Relaxed structures: Si4Ge3Sn

In Si4Ge3Sn, a fraction x of the Ge atoms was replaced by C. Every composition used one cell of 16 atoms with 6 of these sites, and the atoms and the lattice relaxed.

Si4Ge3Sn (Cm), relaxed in PBE:
{"group": "Cm", "cell": {"a": 6.971, "b": 4.023, "c": 13.308, "beta": 90.02}, "sites": [["Ge", "2a", 0.333, 0, 0.8557], ["Ge", "2a", 0.3334, 0, 0.6689], ["Ge", "2a", 0.4999, 0.5, 0.0962], ["Si", "2a", 0.1665, 0.5, 0.1554], ["Si", "2a", 0.1665, 0.5, 0.3349], ["Si", "2a", 0.4998, 0.5, 0.9141], ["Si", "2a", 0.5, 0.5, 0.3891], ["Sn", "2a", 0.001, 0, 0.5857]]}

Si4GeC2Sn (Cm), relaxed in PBE:
{"group": "Cm", "cell": {"a": 6.269, "b": 3.619, "c": 12.12, "beta": 90.02}, "sites": [["C", "2a", 0.3333, 0, 0.3223], ["C", "2a", 0.4999, 0.5, 0.9159], ["Ge", "2a", 0.3336, 0, 0.1572], ["Si", "2a", 0.0009, 0, 0.073], ["Si", "2a", 0.1659, 0.5, 0.871], ["Si", "2a", 0.1664, 0.5, 0.6753], ["Si", "2a", 0.4997, 0.5, 0.6008], ["Sn", "2a", 0.0002, 0, 0.3845]]}

Si4C3Sn (Cm), relaxed in PBE:
{"group": "Cm", "cell": {"a": 5.827, "b": 3.354, "c": 11.705, "beta": 90.1}, "sites": [["C", "2a", 0.0005, 0, 0.0657], ["C", "2a", 0.3321, 0, 0.7114], ["C", "2a", 0.3329, 0, 0.8483], ["Si", "2a", 0.0002, 0, 0.4102], ["Si", "2a", 0.1674, 0.5, 0.114], ["Si", "2a", 0.1683, 0.5, 0.316], ["Si", "2a", 0.4998, 0.5, 0.9026], ["Sn", "2a", 0.499, 0.5, 0.6318]]}
